Relaxed structures: RhPd

Films of RhPd with (110) faces were cut to different thicknesses. Each has the bulk's composition, and bare surfaces. Indices refer to the conventional cell of the ordered crystal (P4/mmm). On the cubic axes of the simpler crystal in which Rh and Pd aren't told apart, (110) is of the type {100}. The in-plane lattice was held at the bulk's, and all atoms relaxed.

The (110) surface of RhPd (P4/mmm), 5.8 Å film, relaxed in PBEsol (VASP):
6
Lattice="3.8009 0 0 0 3.8388 0 0 0 16.8388" pbc="T T F"
Pd 0 1.919 6.508
Rh 1.9 0 6.613
Pd 0 0 8.419
Rh 1.9 1.919 8.419
Rh 1.9 0 10.226
Pd 0 1.919 10.33

The (110) surface of RhPd (P4/mmm), 7.7 Å film, relaxed in PBEsol (VASP):
8
Lattice="3.8009 0 0 0 3.8388 0 0 0 18.7582" pbc="T T F"
Pd 0 1.919 6.484
Rh 1.9 0 6.619
Pd 0 0 8.427
Rh 1.9 1.919 8.411
Rh 1.9 0 10.348
Pd 0 1.919 10.331
Rh 1.9 1.919 12.139
Pd 0 0 12.274

The (110) surface of RhPd (P4/mmm), 9.6 Å film, relaxed in PBEsol (VASP):
10
Lattice="3.8009 0 0 0 3.8388 0 0 0 20.6776" pbc="T T F"
Pd 0 1.919 6.475
Rh 1.9 0 6.622
Pd 0 0 8.417
Rh 1.9 1.919 8.401
Rh 1.9 0 10.339
Pd 0 1.919 10.339
Pd 0 0 12.261
Rh 1.9 1.919 12.277
Rh 1.9 0 14.056
Pd 0 1.919 14.203

The (110) surface of RhPd (P4/mmm), 11.5 Å film, relaxed in PBEsol (VASP):
12
Lattice="3.8009 0 0 0 3.8388 0 0 0 22.597" pbc="T T F"
Pd 0 1.919 6.487
Rh 1.9 0 6.62
Pd 0 0 8.421
Rh 1.9 1.919 8.41
Rh 1.9 0 10.329
Pd 0 1.919 10.336
Pd 0 0 12.261
Rh 1.9 1.919 12.268
Rh 1.9 0 14.187
Pd 0 1.919 14.176
Rh 1.9 1.919 15.977
Pd 0 0 16.11
